Crystal record: CsGdF4 (Pnma)

The starting structure is that of KPrF4 (Pnma), with Pr replaced by Gd, and K replaced by Cs.

VASP relaxed the atoms and the lattice in PBE+U, with PBE PAW potentials (F, Cs_sv, Gd), a 520 eV cutoff, Gaussian smearing of 0.05 eV, U = 6 eV on Gd f and 4×6×2 k-points along the computed cell's own vectors. The spins are collinear and spin–orbit coupling is left out, so no moment has an orbital part. An atom's moment is the part within a sphere round it, so the atoms' moments needn't add up to the cell's. In a test, a search of spin orders like the one below ended with antiparallel spins for three in four known antiferromagnets, and with parallel ones for seven in eight ferromagnets.

Computing times, on virtual CPUs of a shared server
Method | k-points | Work | Runs | Total CPU time
PBE+U (VASP) | 4×6×2 | 1 cell of 24 atoms, relaxed | 4 | 12 h
A total includes any relaxation, mostly from another method's geometry, and further runs for band edges, spin states, other properties or references, whose cells and meshes can differ.

The PBE+U formation energy is against the pure elements, each relaxed by the same method. It includes the fitted corrections of Wang et al. (2021) that the Materials Project uses: −0.462 eV for each F. In a test on known compounds, such values lay typically 0.05 eV per atom from measured enthalpies, and over 0.18 in one case of ten. It doesn't show whether the crystal is stable against other compounds.

Property | Method and value
Net spin moment of the 24-atom cell | PBE+U gives 28.00 μB
Formation energy | PBE+U gives −3.916 eV/atom
Volume | PBE+U gives 17.30 Å³ per atom

In PBE+U the state given has parallel spins, and a gap at the computed k-points. Its spins started with sizes of 7 μB on Gd. The crystal was first relaxed from a start with parallel spins, and two other patterns of signs were then tried at that geometry. The first state is the one given. The nearest other had antiparallel spins that cancel, and lay within 1 meV per atom of Gd of it, above or below. So small a difference leaves the true order open. The relaxation kept the symmetry of the atoms and their starting spins. Any distortions of under 0.02 Å were then averaged out.

The crystal is orthorhombic, Pnma (No. 62), with a = 6.466 Å, b = 3.764 Å, c = 17.058 Å. These and the sites are of the conventional cell, and the computed one has 24 atoms.

Element | Site | Position | Spin moment in PBE+U (μB)
F | 4c | 0.1096, 1/4, 0.3270 | −0.01
F | 4c | 0.1185, 1/4, 0.8822 | −0.01
F | 4c | 0.1281, 1/4, 0.0358 | −0.01
F | 4c | 0.0017, 3/4, 0.4498 | −0.01
Cs | 4c | 0.2302, 1/4, 0.6964 | 0.00
Gd | 4c | 0.2516, 1/4, 0.4475 | 6.84